Relaxed structures: Ta7Ni

In Ta7Ni, every Ta atom was replaced by Mn, Nb or W. Each began in the structure of Ta7Ni, and the atoms and the lattice relaxed within its symmetry.

Mn7Ni (I4/mmm), not the ground state, relaxed in PBEsol (VASP) (doubtful):
{"group": "I4/mmm", "cell": {"a": 3.474, "c": 13.67}, "sites": [["Mn", "2a", 0, 0, 0], ["Mn", "4e", 0, 0, 0.2504], ["Mn", "8g", 0, 0.5, 0.1254], ["Ni", "2b", 0, 0, 0.5]]}

Nb7Ni (I4/mmm), relaxed in PBEsol (VASP):
{"group": "I4/mmm", "cell": {"a": 4.543, "c": 12.917}, "sites": [["Nb", "2a", 0, 0, 0], ["Nb", "4e", 0, 0, 0.2468], ["Nb", "8g", 0, 0.5, 0.1223], ["Ni", "2b", 0, 0, 0.5]]}

W7Ni (I4/mmm), relaxed in PBEsol (VASP):
{"group": "I4/mmm", "cell": {"a": 4.431, "c": 12.391}, "sites": [["Ni", "2b", 0, 0, 0.5], ["W", "2a", 0, 0, 0], ["W", "4e", 0, 0, 0.2517], ["W", "8g", 0, 0.5, 0.1245]]}

W7Ni (I4/mmm), held on the lattice of Ta7Ni, relaxed in r2SCAN (VASP):
{"group": "I4/mmm", "cell": {"a": 4.561, "c": 13.207}, "sites": [["Ni", "2b", 0, 0, 0.5], ["W", "2a", 0, 0, 0], ["W", "4e", 0, 0, 0.2514], ["W", "8g", 0, 0.5, 0.1258]]}

W7Ni (I4/mmm), held on the lattice of Ta7Ni, relaxed in PBEsol (VASP):
{"group": "I4/mmm", "cell": {"a": 4.542, "c": 13.033}, "sites": [["Ni", "2b", 0, 0, 0.5], ["W", "2a", 0, 0, 0], ["W", "4e", 0, 0, 0.2514], ["W", "8g", 0, 0.5, 0.1259]]}
